Relaxed structures: AlB2

A uniaxial stress strained AlB2 along [11-20]. Positive strain is tensile. The atoms and the rest of the lattice relaxed, so that the only stress is the imposed one.

AlB2 (P6/mmm), relaxed in optB86b-vdW (VASP):
{"group": "P6/mmm", "cell": {"a": 3.008, "c": 3.281}, "sites": [["Al", "1a", 0, 0, 0], ["B", "2d", "1/3", "2/3", 0.5]]}

AlB2 (P6/mmm), relaxed in r2SCAN+rVV10 (our DFT code):
{"group": "P6/mmm", "cell": {"a": 2.994, "c": 3.262}, "sites": [["Al", "1a", 0, 0, 0], ["B", "2d", "1/3", "2/3", 0.5]]}

AlB2 (P6/mmm), relaxed in HSE12s (our DFT code):
{"group": "P6/mmm", "cell": {"a": 2.986, "c": 3.264}, "sites": [["Al", "1a", 0, 0, 0], ["B", "2d", "1/3", "2/3", 0.5]]}

AlB2 (P6/mmm), +1% uniaxial strain along [11-20], relaxed in r2SCAN (our DFT code) (doubtful: the k-mesh, or the interpolation on it, may be too coarse):
{"group": "Cmmm", "cell": {"a": 3.024, "b": 5.178, "c": 3.268}, "sites": [["Al", "2a", 0, 0, 0], ["B", "4j", 0, 0.3332, 0.5]]}

AlB2 (P6/mmm), +1% uniaxial strain along [11-20], relaxed in PBEsol (our DFT code) (doubtful: the k-mesh, or the interpolation on it, may be too coarse):
{"group": "Cmmm", "cell": {"a": 3.028, "b": 5.185, "c": 3.264}, "sites": [["Al", "2a", 0, 0, 0], ["B", "4j", 0, 0.3331, 0.5]]}

AlB2 (P6/mmm), +1% uniaxial strain along [11-20], relaxed in optB86b-vdW (VASP) (doubtful: the k-mesh, or the interpolation on it, may be too coarse):
{"group": "Cmmm", "cell": {"a": 3.038, "b": 5.201, "c": 3.281}, "sites": [["Al", "2a", 0, 0, 0], ["B", "4j", 0, 0.3331, 0.5]]}

AlB2 (P6/mmm), +1% uniaxial strain along [11-20], relaxed in r2SCAN+rVV10 (our DFT code) (doubtful: the k-mesh, or the interpolation on it, may be too coarse):
{"group": "Cmmm", "cell": {"a": 3.024, "b": 5.178, "c": 3.263}, "sites": [["Al", "2a", 0, 0, 0], ["B", "4j", 0, 0.3332, 0.5]]}

AlB2 (P6/mmm), +1% uniaxial strain along [11-20], relaxed in HSE06 (our DFT code) (doubtful: the k-mesh, or the interpolation on it, may be too coarse):
{"group": "Cmmm", "cell": {"a": 3.023, "b": 5.175, "c": 3.266}, "sites": [["Al", "2a", 0, 0, 0], ["B", "4j", 0, 0.3331, 0.5]]}

AlB2 (P6/mmm), +1% uniaxial strain along [11-20], relaxed in HSE12s (our DFT code) (doubtful: the k-mesh, or the interpolation on it, may be too coarse):
{"group": "Cmmm", "cell": {"a": 3.016, "b": 5.164, "c": 3.266}, "sites": [["Al", "2a", 0, 0, 0], ["B", "4j", 0, 0.3331, 0.5]]}

AlB2 (P6/mmm), +2% uniaxial strain along [11-20], relaxed in r2SCAN (our DFT code) (doubtful: the k-mesh, or the interpolation on it, may be too coarse):
{"group": "Cmmm", "cell": {"a": 3.054, "b": 5.17, "c": 3.269}, "sites": [["Al", "2a", 0, 0, 0], ["B", "4j", 0, 0.333, 0.5]]}

AlB2 (P6/mmm), +2% uniaxial strain along [11-20], relaxed in PBEsol (our DFT code) (doubtful: the k-mesh, or the interpolation on it, may be too coarse):
{"group": "Cmmm", "cell": {"a": 3.058, "b": 5.177, "c": 3.265}, "sites": [["Al", "2a", 0, 0, 0], ["B", "4j", 0, 0.3329, 0.5]]}

AlB2 (P6/mmm), +2% uniaxial strain along [11-20], relaxed in optB86b-vdW (VASP) (doubtful: the k-mesh, or the interpolation on it, may be too coarse):
{"group": "Cmmm", "cell": {"a": 3.068, "b": 5.193, "c": 3.283}, "sites": [["Al", "2a", 0, 0, 0], ["B", "4j", 0, 0.3329, 0.5]]}

AlB2 (P6/mmm), +2% uniaxial strain along [11-20], relaxed in r2SCAN+rVV10 (our DFT code) (doubtful: the k-mesh, or the interpolation on it, may be too coarse):
{"group": "Cmmm", "cell": {"a": 3.054, "b": 5.169, "c": 3.265}, "sites": [["Al", "2a", 0, 0, 0], ["B", "4j", 0, 0.333, 0.5]]}

AlB2 (P6/mmm), +2% uniaxial strain along [11-20], relaxed in HSE06 (our DFT code) (doubtful: the k-mesh, or the interpolation on it, may be too coarse):
{"group": "Cmmm", "cell": {"a": 3.053, "b": 5.165, "c": 3.27}, "sites": [["Al", "2a", 0, 0, 0], ["B", "4j", 0, 0.3329, 0.5]]}

AlB2 (P6/mmm), +2% uniaxial strain along [11-20], relaxed in HSE12s (our DFT code) (doubtful: the k-mesh, or the interpolation on it, may be too coarse):
{"group": "Cmmm", "cell": {"a": 3.046, "b": 5.153, "c": 3.271}, "sites": [["Al", "2a", 0, 0, 0], ["B", "4j", 0, 0.3329, 0.5]]}

AlB2 (P6/mmm), +3% uniaxial strain along [11-20], relaxed in r2SCAN (our DFT code) (doubtful: the k-mesh, or the interpolation on it, may be too coarse):
{"group": "Cmmm", "cell": {"a": 3.084, "b": 5.162, "c": 3.271}, "sites": [["Al", "2a", 0, 0, 0], ["B", "4j", 0, 0.3329, 0.5]]}

AlB2 (P6/mmm), +3% uniaxial strain along [11-20], relaxed in PBEsol (our DFT code) (doubtful: the k-mesh, or the interpolation on it, may be too coarse):
{"group": "Cmmm", "cell": {"a": 3.088, "b": 5.168, "c": 3.267}, "sites": [["Al", "2a", 0, 0, 0], ["B", "4j", 0, 0.3328, 0.5]]}

AlB2 (P6/mmm), +3% uniaxial strain along [11-20], relaxed in optB86b-vdW (VASP) (doubtful: the k-mesh, or the interpolation on it, may be too coarse):
{"group": "Cmmm", "cell": {"a": 3.098, "b": 5.183, "c": 3.286}, "sites": [["Al", "2a", 0, 0, 0], ["B", "4j", 0, 0.3328, 0.5]]}

AlB2 (P6/mmm), +3% uniaxial strain along [11-20], relaxed in r2SCAN+rVV10 (our DFT code) (doubtful: the k-mesh, or the interpolation on it, may be too coarse):
{"group": "Cmmm", "cell": {"a": 3.084, "b": 5.161, "c": 3.268}, "sites": [["Al", "2a", 0, 0, 0], ["B", "4j", 0, 0.3329, 0.5]]}

AlB2 (P6/mmm), +3% uniaxial strain along [11-20], relaxed in HSE06 (our DFT code) (doubtful: the k-mesh, or the interpolation on it, may be too coarse):
{"group": "Cmmm", "cell": {"a": 3.083, "b": 5.152, "c": 3.275}, "sites": [["Al", "2a", 0, 0, 0], ["B", "4j", 0, 0.3327, 0.5]]}

AlB2 (P6/mmm), +3% uniaxial strain along [11-20], relaxed in HSE12s (our DFT code) (doubtful: the k-mesh, or the interpolation on it, may be too coarse):
{"group": "Cmmm", "cell": {"a": 3.076, "b": 5.142, "c": 3.276}, "sites": [["Al", "2a", 0, 0, 0], ["B", "4j", 0, 0.3327, 0.5]]}

AlB2 (P6/mmm), +3% uniaxial strain along [11-20], other dimensions held, relaxed in r2SCAN (our DFT code):
{"group": "Cmmm", "cell": {"a": 3.084, "b": 5.187, "c": 3.267}, "sites": [["Al", "2a", 0, 0, 0], ["B", "4j", 0, 0.333, 0.5]]}

AlB2 (P6/mmm), +3% uniaxial strain along [11-20], other dimensions held, relaxed in PBEsol (our DFT code):
{"group": "Cmmm", "cell": {"a": 3.088, "b": 5.193, "c": 3.263}, "sites": [["Al", "2a", 0, 0, 0], ["B", "4j", 0, 0.3329, 0.5]]}

AlB2 (P6/mmm), +3% uniaxial strain along [11-20], other dimensions held, relaxed in optB86b-vdW (VASP):
{"group": "Cmmm", "cell": {"a": 3.098, "b": 5.21, "c": 3.281}, "sites": [["Al", "2a", 0, 0, 0], ["B", "4j", 0, 0.3329, 0.5]]}

AlB2 (P6/mmm), +3% uniaxial strain along [11-20], other dimensions held, relaxed in r2SCAN+rVV10 (our DFT code):
{"group": "Cmmm", "cell": {"a": 3.084, "b": 5.186, "c": 3.262}, "sites": [["Al", "2a", 0, 0, 0], ["B", "4j", 0, 0.333, 0.5]]}

AlB2 (P6/mmm), +3% uniaxial strain along [11-20], other dimensions held, relaxed in HSE06 (our DFT code):
{"group": "Cmmm", "cell": {"a": 3.083, "b": 5.184, "c": 3.265}, "sites": [["Al", "2a", 0, 0, 0], ["B", "4j", 0, 0.3329, 0.5]]}

AlB2 (P6/mmm), +3% uniaxial strain along [11-20], other dimensions held, relaxed in HSE12s (our DFT code):
{"group": "Cmmm", "cell": {"a": 3.076, "b": 5.173, "c": 3.264}, "sites": [["Al", "2a", 0, 0, 0], ["B", "4j", 0, 0.3329, 0.5]]}
